Relaxed structures: InGa5P3Sb3

Biaxial strain was applied to InGa5P3Sb3 in the (11-20) plane. Positive strain is tensile. Indices refer to the conventional cell of the ordered crystal (P3m1). The atoms and the rest of the lattice relaxed, so that the only stress is the imposed one.

InGa5P3Sb3 (P3m1), -1% biaxial strain in the (11-20) plane, relaxed in r2SCAN:
{"group": "Cm", "cell": {"a": 7.077, "b": 4.152, "c": 20.422, "beta": 90.0}, "sites": [["Ga", "2a", 0.1649, 0.5, 0.1473], ["Ga", "2a", 0.1655, 0.5, 0.496], ["Ga", "2a", 0.1667, 0.5, 0.8492], ["Ga", "2a", 0.3336, 0, 0.673], ["Ga", "2a", 0.334, 0, 0.9984], ["In", "2a", 0.3344, 0, 0.3392], ["P", "2a", 0.1683, 0.5, 0.9646], ["P", "2a", 0.3307, 0, 0.1149], ["P", "2a", 0.3313, 0, 0.4629], ["Sb", "2a", 0.169, 0.5, 0.6253], ["Sb", "2a", 0.1704, 0.5, 0.2762], ["Sb", "2a", 0.3313, 0, 0.801]]}

InGa5P3Sb3 (P3m1), -1% biaxial strain in the (11-20) plane, relaxed in PBEsol:
{"group": "Cm", "cell": {"a": 7.048, "b": 4.144, "c": 20.349, "beta": 90.0}, "sites": [["Ga", "2a", 0.1661, 0.5, 0.1459], ["Ga", "2a", 0.1669, 0.5, 0.4954], ["Ga", "2a", 0.1672, 0.5, 0.8501], ["Ga", "2a", 0.3317, 0, 0.6732], ["Ga", "2a", 0.3329, 0, 0.9983], ["In", "2a", 0.3347, 0, 0.3397], ["P", "2a", 0.1682, 0.5, 0.9655], ["P", "2a", 0.3304, 0, 0.1149], ["P", "2a", 0.3319, 0, 0.4633], ["Sb", "2a", 0.1679, 0.5, 0.625], ["Sb", "2a", 0.1716, 0.5, 0.2755], ["Sb", "2a", 0.3306, 0, 0.8012]]}

InGa5P3Sb3 (P3m1), -1% biaxial strain in the (11-20) plane, relaxed in r2SCAN+D3(BJ):
{"group": "Cm", "cell": {"a": 7.037, "b": 4.13, "c": 20.327, "beta": 90.0}, "sites": [["Ga", "2a", 0.1648, 0.5, 0.1471], ["Ga", "2a", 0.1654, 0.5, 0.4959], ["Ga", "2a", 0.1666, 0.5, 0.8494], ["Ga", "2a", 0.3337, 0, 0.673], ["Ga", "2a", 0.3339, 0, 0.9984], ["In", "2a", 0.3347, 0, 0.3394], ["P", "2a", 0.1683, 0.5, 0.9648], ["P", "2a", 0.3304, 0, 0.1149], ["P", "2a", 0.3311, 0, 0.4631], ["Sb", "2a", 0.1692, 0.5, 0.6252], ["Sb", "2a", 0.1707, 0.5, 0.2759], ["Sb", "2a", 0.3311, 0, 0.801]]}

InGa5P3Sb3 (P3m1), -2% biaxial strain in the (11-20) plane, relaxed in r2SCAN:
{"group": "Cm", "cell": {"a": 7.005, "b": 4.18, "c": 20.215, "beta": 90.0}, "sites": [["Ga", "2a", 0.1622, 0.5, 0.1471], ["Ga", "2a", 0.1639, 0.5, 0.4957], ["Ga", "2a", 0.1661, 0.5, 0.849], ["Ga", "2a", 0.3345, 0, 0.6727], ["Ga", "2a", 0.3345, 0, 0.9983], ["In", "2a", 0.337, 0, 0.3392], ["P", "2a", 0.17, 0.5, 0.9649], ["P", "2a", 0.3267, 0, 0.1152], ["P", "2a", 0.3285, 0, 0.4633], ["Sb", "2a", 0.1723, 0.5, 0.6253], ["Sb", "2a", 0.1758, 0.5, 0.2762], ["Sb", "2a", 0.3285, 0, 0.8011]]}

InGa5P3Sb3 (P3m1), -2% biaxial strain in the (11-20) plane, relaxed in PBEsol:
{"group": "Cm", "cell": {"a": 6.977, "b": 4.176, "c": 20.144, "beta": 90.0}, "sites": [["Ga", "2a", 0.1628, 0.5, 0.1453], ["Ga", "2a", 0.1651, 0.5, 0.4952], ["Ga", "2a", 0.1658, 0.5, 0.8501], ["Ga", "2a", 0.3327, 0, 0.9981], ["Ga", "2a", 0.3335, 0, 0.673], ["In", "2a", 0.3384, 0, 0.3396], ["P", "2a", 0.1699, 0.5, 0.966], ["P", "2a", 0.3253, 0, 0.1152], ["P", "2a", 0.3288, 0, 0.4637], ["Sb", "2a", 0.1723, 0.5, 0.6251], ["Sb", "2a", 0.1786, 0.5, 0.2753], ["Sb", "2a", 0.3268, 0, 0.8014]]}

InGa5P3Sb3 (P3m1), -2% biaxial strain in the (11-20) plane, relaxed in r2SCAN+D3(BJ):
{"group": "Cm", "cell": {"a": 6.966, "b": 4.161, "c": 20.122, "beta": 90.0}, "sites": [["Ga", "2a", 0.1622, 0.5, 0.1467], ["Ga", "2a", 0.1639, 0.5, 0.4954], ["Ga", "2a", 0.1661, 0.5, 0.8494], ["Ga", "2a", 0.334, 0, 0.9984], ["Ga", "2a", 0.3341, 0, 0.6728], ["In", "2a", 0.3379, 0, 0.3393], ["P", "2a", 0.1702, 0.5, 0.9653], ["P", "2a", 0.3261, 0, 0.1153], ["P", "2a", 0.3282, 0, 0.4634], ["Sb", "2a", 0.1723, 0.5, 0.6252], ["Sb", "2a", 0.1771, 0.5, 0.2759], ["Sb", "2a", 0.3278, 0, 0.8011]]}

InGa5P3Sb3 (P3m1), -3% biaxial strain in the (11-20) plane, relaxed in r2SCAN:
{"group": "Cm", "cell": {"a": 6.934, "b": 4.218, "c": 20.009, "beta": 90.0}, "sites": [["Ga", "2a", 0.1599, 0.5, 0.1461], ["Ga", "2a", 0.1624, 0.5, 0.4951], ["Ga", "2a", 0.1648, 0.5, 0.8495], ["Ga", "2a", 0.3338, 0, 0.9983], ["Ga", "2a", 0.3349, 0, 0.6725], ["In", "2a", 0.3416, 0, 0.339], ["P", "2a", 0.1719, 0.5, 0.9658], ["P", "2a", 0.3217, 0, 0.1156], ["P", "2a", 0.3254, 0, 0.4636], ["Sb", "2a", 0.1759, 0.5, 0.6253], ["Sb", "2a", 0.1841, 0.5, 0.2759], ["Sb", "2a", 0.3236, 0, 0.8013]]}

InGa5P3Sb3 (P3m1), -3% biaxial strain in the (11-20) plane, relaxed in PBEsol:
{"group": "Cm", "cell": {"a": 6.905, "b": 4.212, "c": 19.938, "beta": 90.0}, "sites": [["Ga", "2a", 0.1592, 0.5, 0.1443], ["Ga", "2a", 0.1633, 0.5, 0.8501], ["Ga", "2a", 0.1666, 0.5, 0.4946], ["Ga", "2a", 0.3323, 0, 0.9979], ["Ga", "2a", 0.335, 0, 0.6727], ["In", "2a", 0.3415, 0, 0.3399], ["P", "2a", 0.1719, 0.5, 0.9666], ["P", "2a", 0.3194, 0, 0.1156], ["P", "2a", 0.327, 0, 0.4643], ["Sb", "2a", 0.1767, 0.5, 0.6252], ["Sb", "2a", 0.1858, 0.5, 0.275], ["Sb", "2a", 0.3213, 0, 0.8017]]}

InGa5P3Sb3 (P3m1), -3% biaxial strain in the (11-20) plane, relaxed in r2SCAN+D3(BJ):
{"group": "Cm", "cell": {"a": 6.895, "b": 4.199, "c": 19.916, "beta": 90.0}, "sites": [["Ga", "2a", 0.1603, 0.5, 0.1456], ["Ga", "2a", 0.1622, 0.5, 0.495], ["Ga", "2a", 0.1651, 0.5, 0.8497], ["Ga", "2a", 0.3334, 0, 0.9982], ["Ga", "2a", 0.3351, 0, 0.6726], ["In", "2a", 0.3411, 0, 0.3393], ["P", "2a", 0.1723, 0.5, 0.966], ["P", "2a", 0.3215, 0, 0.1156], ["P", "2a", 0.3246, 0, 0.4638], ["Sb", "2a", 0.1764, 0.5, 0.6253], ["Sb", "2a", 0.1845, 0.5, 0.2755], ["Sb", "2a", 0.3235, 0, 0.8014]]}

InGa5P3Sb3 (P3m1), -3% biaxial strain in the (11-20) plane, other dimensions held, relaxed in r2SCAN:
{"group": "Cm", "cell": {"a": 6.934, "b": 4.127, "c": 20.009, "beta": 90.0}, "sites": [["Ga", "2a", 0.161, 0.5, 0.1466], ["Ga", "2a", 0.1636, 0.5, 0.4953], ["Ga", "2a", 0.1653, 0.5, 0.8496], ["Ga", "2a", 0.3334, 0, 0.9983], ["Ga", "2a", 0.3347, 0, 0.6728], ["In", "2a", 0.3406, 0, 0.3395], ["P", "2a", 0.1695, 0.5, 0.9654], ["P", "2a", 0.3251, 0, 0.1154], ["P", "2a", 0.3279, 0, 0.4636], ["Sb", "2a", 0.1724, 0.5, 0.6249], ["Sb", "2a", 0.1791, 0.5, 0.2756], ["Sb", "2a", 0.3274, 0, 0.801]]}

InGa5P3Sb3 (P3m1), -3% biaxial strain in the (11-20) plane, other dimensions held, relaxed in PBEsol:
{"group": "Cm", "cell": {"a": 6.905, "b": 4.11, "c": 19.938, "beta": 90.0}, "sites": [["Ga", "2a", 0.1578, 0.5, 0.1452], ["Ga", "2a", 0.1628, 0.5, 0.8505], ["Ga", "2a", 0.1643, 0.5, 0.4948], ["Ga", "2a", 0.3308, 0, 0.9983], ["Ga", "2a", 0.3354, 0, 0.6731], ["In", "2a", 0.3477, 0, 0.3399], ["P", "2a", 0.1681, 0.5, 0.9665], ["P", "2a", 0.3206, 0, 0.1155], ["P", "2a", 0.328, 0, 0.4638], ["Sb", "2a", 0.1735, 0.5, 0.6246], ["Sb", "2a", 0.1869, 0.5, 0.2746], ["Sb", "2a", 0.3243, 0, 0.8013]]}

InGa5P3Sb3 (P3m1), -3% biaxial strain in the (11-20) plane, other dimensions held, relaxed in r2SCAN+D3(BJ):
{"group": "Cm", "cell": {"a": 6.895, "b": 4.104, "c": 19.916, "beta": 90.0}, "sites": [["Ga", "2a", 0.1608, 0.5, 0.146], ["Ga", "2a", 0.1636, 0.5, 0.4952], ["Ga", "2a", 0.1648, 0.5, 0.85], ["Ga", "2a", 0.3325, 0, 0.9983], ["Ga", "2a", 0.3346, 0, 0.6729], ["In", "2a", 0.3423, 0, 0.3398], ["P", "2a", 0.1692, 0.5, 0.9658], ["P", "2a", 0.3242, 0, 0.1154], ["P", "2a", 0.3277, 0, 0.4638], ["Sb", "2a", 0.1725, 0.5, 0.6248], ["Sb", "2a", 0.1811, 0.5, 0.2751], ["Sb", "2a", 0.3267, 0, 0.801]]}
